Relaxed structures: CdS

In CdS, one Cd atom in 16 was replaced by Mg or In. All runs used one cell of 32 atoms, in which the atoms and the lattice relaxed.

Mg substituting for Cd in CdS (F-43m), 1 in 16, relaxed in PBEsol (VASP):
{"group": "I-43m", "cell": {"a": 11.641}, "sites": [["Cd", "6b", 0, 0, 0.5], ["Cd", "24g", 0.0005, 0.249, 0.751], ["Mg", "2a", 0, 0, 0], ["S", "8c", 0.1215, 0.1215, 0.8785], ["S", "24g", 0.1248, 0.3746, 0.6254]]}

In substituting for Cd in CdS (F-43m), 1 in 16, relaxed in PBEsol (VASP):
{"group": "I-43m", "cell": {"a": 11.708}, "sites": [["Cd", "6b", 0, 0, 0.5], ["Cd", "24g", 0.0017, 0.2512, 0.2512], ["In", "2a", 0, 0, 0], ["S", "8c", 0.124, 0.124, 0.876], ["S", "24g", 0.1248, 0.3749, 0.6251]]}
